Relaxed structures: CdAs2O6

Films of CdAs2O6 with (11-20) faces were cut to different thicknesses. Each has the bulk's composition, and bare surfaces. The in-plane lattice was held at the bulk's, and all atoms relaxed.

The (11-20) surface of CdAs2O6 (P-31m), 4.9 Å film, relaxed in PBEsol (Quantum ESPRESSO):
18
Lattice="8.4842 0 0 0 4.8895 0 0 0 17.2731" pbc="T T F"
O 2.42 3.894 6.495
O 6.064 3.894 6.495
O 0 2.099 7.113
Cd 4.242 4.821 7.238
As 1.399 3.154 7.623
As 7.085 3.154 7.623
O 0 4.395 7.842
O 2.515 1.585 7.886
O 5.969 1.585 7.886
O 4.242 0.494 9.431
O 1.727 3.305 9.387
O 6.757 3.305 9.387
As 2.843 1.735 9.65
As 5.641 1.735 9.65
Cd 0 0.069 10.035
O 4.242 2.79 10.16
O 1.822 0.996 10.778
O 6.662 0.996 10.778

The (11-20) surface of CdAs2O6 (P-31m), 7.3 Å film, relaxed in PBEsol (Quantum ESPRESSO):
27
Lattice="8.4842 0 0 0 4.8895 0 0 0 19.7132" pbc="T T F"
O 2.555 3.854 6.433
O 5.93 3.854 6.433
O 0 1.942 7.231
As 1.413 3.132 7.449
As 7.071 3.132 7.449
O 0 4.329 7.374
Cd 4.242 0.076 7.487
O 2.606 1.717 8.151
O 5.878 1.717 8.151
O 1.618 3.635 9.183
O 6.866 3.635 9.183
O 4.242 3.59 9.43
Cd 0 0 9.857
As 2.845 2.445 9.857
As 5.64 2.445 9.857
O 4.242 1.3 10.283
O 1.618 1.255 10.53
O 6.866 1.255 10.53
O 2.606 3.172 11.562
O 5.878 3.172 11.562
Cd 4.242 4.813 12.226
O 0 0.561 12.34
As 1.413 1.757 12.264
As 7.071 1.757 12.264
O 0 2.947 12.482
O 2.555 1.035 13.28
O 5.93 1.035 13.28

The (11-20) surface of CdAs2O6 (P-31m), 9.8 Å film, relaxed in PBEsol (Quantum ESPRESSO):
36
Lattice="8.4842 0 0 0 4.8895 0 0 0 22.1533" pbc="T T F"
O 2.58 3.925 6.417
O 5.904 3.925 6.417
O 0 2.074 7.234
O 0 4.468 7.27
As 1.388 3.282 7.424
As 7.097 3.282 7.424
Cd 4.242 0.163 7.48
O 2.548 1.779 8.151
O 5.936 1.779 8.151
O 1.618 3.785 9.151
O 6.866 3.785 9.151
O 4.242 3.64 9.351
As 2.813 2.517 9.796
As 5.671 2.517 9.796
Cd 0 0.048 10.134
O 4.242 1.401 10.25
O 1.549 1.496 10.679
O 6.936 1.496 10.679
O 2.693 3.393 11.475
O 5.791 3.393 11.475
O 0 3.489 11.903
Cd 4.242 4.841 12.02
As 1.429 2.372 12.357
As 7.055 2.372 12.357
O 0 1.249 12.802
O 2.624 1.104 13.003
O 5.86 1.104 13.003
O 1.694 3.11 14.002
O 6.79 3.11 14.002
As 2.855 1.607 14.73
As 5.63 1.607 14.73
Cd 0 4.726 14.673
O 4.242 0.421 14.883
O 4.242 2.815 14.92
O 1.662 0.965 15.736
O 6.822 0.965 15.736
